Relaxed structures: CrTiZrN3

One point defect at a time was put into CrTiZrN3: N vacancy (next to 4 Cr, 1 Ti and 1 Zr); Cr-on-Zr antisite. The perfect cell has 30 atoms. Its lattice was held, and the atoms relaxed.

CrTiZrN3 (I4mm), spin-polarized, relaxed in r2SCAN+rVV10:
{"group": "I4mm", "cell": {"a": 3.102, "c": 12.906}, "sites": [["Cr", "2a", 0, 0, 0.9947], ["N", "2a", 0, 0, 0.1657], ["N", "2a", 0, 0, 0.4959], ["N", "2a", 0, 0, 0.8378], ["Ti", "2a", 0, 0, 0.3431], ["Zr", "2a", 0, 0, 0.6629]]}

A neutral N vacancy (next to 4 Cr, 1 Ti and 1 Zr) in CrTiZrN3 (I4mm), 30-atom cell, spin-polarized, relaxed in r2SCAN (doubtful):
{"group": "I4", "cell": {"a": 6.952, "c": 12.936}, "sites": [["Cr", "2a", 0, 0, 0.2062], ["Cr", "8c", 0.1021, 0.3053, 0.7049], ["N", "2a", 0, 0, 0.0339], ["N", "2a", 0, 0, 0.3633], ["N", "8c", 0.0998, 0.3001, 0.8612], ["N", "8c", 0.0999, 0.3, 0.5357], ["N", "8c", 0.1043, 0.2949, 0.2045], ["Ti", "2a", 0, 0, 0.8557], ["Ti", "8c", 0.1014, 0.3007, 0.3578], ["Zr", "2a", 0, 0, 0.5355], ["Zr", "8c", 0.101, 0.2999, 0.0362]]}

A neutral N vacancy (next to 4 Cr, 1 Ti and 1 Zr) in CrTiZrN3 (I4mm), 30-atom cell, spin-polarized, relaxed in PBEsol:
{"group": "I4", "cell": {"a": 6.866, "c": 12.827}, "sites": [["Cr", "2a", 0, 0, 0.2054], ["Cr", "8c", 0.1031, 0.3113, 0.7047], ["N", "2a", 0, 0, 0.0305], ["N", "2a", 0, 0, 0.3644], ["N", "8c", 0.0997, 0.2989, 0.8599], ["N", "8c", 0.1, 0.2998, 0.5354], ["N", "8c", 0.1027, 0.2972, 0.2048], ["Ti", "2a", 0, 0, 0.8572], ["Ti", "8c", 0.1022, 0.3011, 0.3572], ["Zr", "2a", 0, 0, 0.5418], ["Zr", "8c", 0.1014, 0.3005, 0.037]]}

A neutral N vacancy (next to 4 Cr, 1 Ti and 1 Zr) in CrTiZrN3 (I4mm), 30-atom cell, spin-polarized, relaxed in r2SCAN+rVV10:
{"group": "I4", "cell": {"a": 6.936, "c": 12.906}, "sites": [["Cr", "2a", 0, 0, 0.2061], ["Cr", "8c", 0.1024, 0.3058, 0.7047], ["N", "2a", 0, 0, 0.0338], ["N", "2a", 0, 0, 0.3638], ["N", "8c", 0.0997, 0.2999, 0.861], ["N", "8c", 0.0999, 0.3001, 0.5356], ["N", "8c", 0.1037, 0.2951, 0.2045], ["Ti", "2a", 0, 0, 0.8551], ["Ti", "8c", 0.1008, 0.3001, 0.3581], ["Zr", "2a", 0, 0, 0.5371], ["Zr", "8c", 0.101, 0.2998, 0.036]]}

A neutral Cr-on-Zr antisite in CrTiZrN3 (I4mm), 30-atom cell, spin-polarized, relaxed in r2SCAN:
{"group": "I4", "cell": {"a": 6.952, "c": 12.936}, "sites": [["Cr", "2a", 0, 0, 0.6032], ["Cr", "2a", 0, 0, 0.9362], ["Cr", "8c", 0.0994, 0.2974, 0.1055], ["N", "2a", 0, 0, 0.0968], ["N", "2a", 0, 0, 0.4336], ["N", "2a", 0, 0, 0.7651], ["N", "8c", 0.098, 0.2913, 0.9353], ["N", "8c", 0.0995, 0.299, 0.2626], ["N", "8c", 0.1004, 0.3003, 0.6042], ["Ti", "2a", 0, 0, 0.2559], ["Ti", "8c", 0.095, 0.2931, 0.7578], ["Zr", "8c", 0.1057, 0.3021, 0.4368]]}

A neutral Cr-on-Zr antisite in CrTiZrN3 (I4mm), 30-atom cell, spin-polarized, relaxed in PBEsol:
{"group": "I4", "cell": {"a": 6.866, "c": 12.827}, "sites": [["Cr", "2a", 0, 0, 0.6032], ["Cr", "2a", 0, 0, 0.9346], ["Cr", "8c", 0.0989, 0.2957, 0.106], ["N", "2a", 0, 0, 0.0936], ["N", "2a", 0, 0, 0.433], ["N", "2a", 0, 0, 0.7643], ["N", "8c", 0.0984, 0.2906, 0.9357], ["N", "8c", 0.0998, 0.2995, 0.2624], ["N", "8c", 0.1006, 0.2998, 0.6049], ["Ti", "2a", 0, 0, 0.2545], ["Ti", "8c", 0.0974, 0.2949, 0.7573], ["Zr", "8c", 0.1059, 0.3031, 0.438]]}

A neutral Cr-on-Zr antisite in CrTiZrN3 (I4mm), 30-atom cell, spin-polarized, relaxed in r2SCAN+rVV10:
{"group": "I4", "cell": {"a": 6.936, "c": 12.906}, "sites": [["Cr", "2a", 0, 0, 0.6033], ["Cr", "2a", 0, 0, 0.9357], ["Cr", "8c", 0.0993, 0.2974, 0.1054], ["N", "2a", 0, 0, 0.0965], ["N", "2a", 0, 0, 0.4335], ["N", "2a", 0, 0, 0.7652], ["N", "8c", 0.098, 0.291, 0.9352], ["N", "8c", 0.0994, 0.2991, 0.2626], ["N", "8c", 0.1003, 0.3002, 0.6043], ["Ti", "2a", 0, 0, 0.256], ["Ti", "8c", 0.0955, 0.2935, 0.7582], ["Zr", "8c", 0.1053, 0.3021, 0.4368]]}
